Relaxed structures: TmNi4In

One point defect at a time was put into TmNi4In: Ni vacancy; In vacancy; Tm vacancy. The perfect cell has 24 atoms. Its lattice was held, and the atoms relaxed.

TmNi4In (F-43m), spin-polarized, relaxed in PBEsol:
{"group": "F-43m", "cell": {"a": 6.917}, "sites": [["In", "4c", 0.25, 0.25, 0.25], ["Ni", "16e", 0.1242, 0.1242, 0.6242], ["Tm", "4a", 0, 0, 0]]}

TmNi4In (F-43m), spin-polarized, relaxed in r2SCAN (doubtful):
{"group": "F-43m", "cell": {"a": 6.955}, "sites": [["In", "4c", 0.25, 0.25, 0.25], ["Ni", "16e", 0.1239, 0.1239, 0.6239], ["Tm", "4a", 0, 0, 0]]}

A neutral In vacancy in TmNi4In (F-43m), 24-atom cell, spin-polarized, relaxed in PBEsol:
{"group": "P-43m", "cell": {"a": 6.917}, "sites": [["In", "3d", 0, 0, 0.5], ["Ni", "4e", 0.1236, 0.1236, 0.8764], ["Ni", "12i", 0.1161, 0.3685, 0.6315], ["Tm", "4e", 0.2737, 0.2737, 0.2737]]}

A neutral In vacancy in TmNi4In (F-43m), 24-atom cell, spin-polarized, relaxed in r2SCAN (doubtful):
{"group": "P-43m", "cell": {"a": 6.955}, "sites": [["In", "3d", 0, 0, 0.5], ["Ni", "4e", 0.1237, 0.1237, 0.8763], ["Ni", "12i", 0.1156, 0.3678, 0.6322], ["Tm", "4e", 0.2752, 0.2752, 0.2752]]}

A neutral Tm vacancy in TmNi4In (F-43m), 24-atom cell, spin-polarized, relaxed in PBEsol:
{"group": "P-43m", "cell": {"a": 6.917}, "sites": [["In", "4e", 0.2161, 0.2161, 0.2161], ["Ni", "4e", 0.377, 0.377, 0.623], ["Ni", "12i", 0.1276, 0.1276, 0.6205], ["Tm", "3c", 0, 0.5, 0.5]]}

A neutral Tm vacancy in TmNi4In (F-43m), 24-atom cell, spin-polarized, relaxed in r2SCAN (doubtful):
{"group": "P-43m", "cell": {"a": 6.955}, "sites": [["In", "4e", 0.2134, 0.2134, 0.2134], ["Ni", "4e", 0.3774, 0.3774, 0.6226], ["Ni", "12i", 0.1279, 0.1279, 0.6198], ["Tm", "3c", 0, 0.5, 0.5]]}
